Computed properties of Bi2CoNiO6 (P4mm)

The starting structure is that of Bi2FeCoO6 (P4mm), with Fe replaced by Ni.

rev-vdW-DF2: plane-wave DFT (VASP), gave the structure

Computing times, on virtual CPUs of a shared server
Method | k-points | One run
rev-vdW-DF2 (VASP) | 9×9×4 | 6.6 min on 12 CPUs
One run is the wall time to compute the 10-atom cell from scratch, at fixed geometry with those k-points, plus any analysis of its bands, orbitals and charges, which differs between methods.

A machine-learned potential finds that this structure, once disturbed, distorts and gains at least 15 meV per atom. The density of states is a broadened average over interpolated bands, and can be 20% or more from the value at the Fermi level itself. rev-vdW-DF2 often misses the gap of magnetic compounds like this one. The spins were started parallel, and another order may lie lower. The k-mesh alone can make changes of about 3% in the density of states, so its trend here is hardly resolved.

The crystal is tetragonal (P4mm). Its primitive cell in extended XYZ format, in Å:
10
Lattice="0 3.7117 0 0 0 3.7117 8.4262 0 0" pbc="T T T"
O 0.819 1.856 1.856
O 4.801 1.856 1.856
O 2.959 0 1.856
O 7.182 0 1.856
O 2.959 1.856 0
O 7.182 1.856 0
Co 2.651 1.856 1.856
Ni 6.775 1.856 1.856
Bi 0.226 0 0
Bi 4.417 0 0

Method | Formation energy (eV/atom) | Spin moment per atom (μB) | Volume per atom (Å³) | Density of states at E_F (states/eV per atom)
rev-vdW-DF2 | −1.161 | 0.14 | 11.61 | 0.46

It has no band gap in rev-vdW-DF2, and the states at the Fermi level are mainly Co d, O p and Ni d. Local-orbital LDA in the program CP2K disagrees on the density of states at E_F, giving 0.72 states/eV per atom.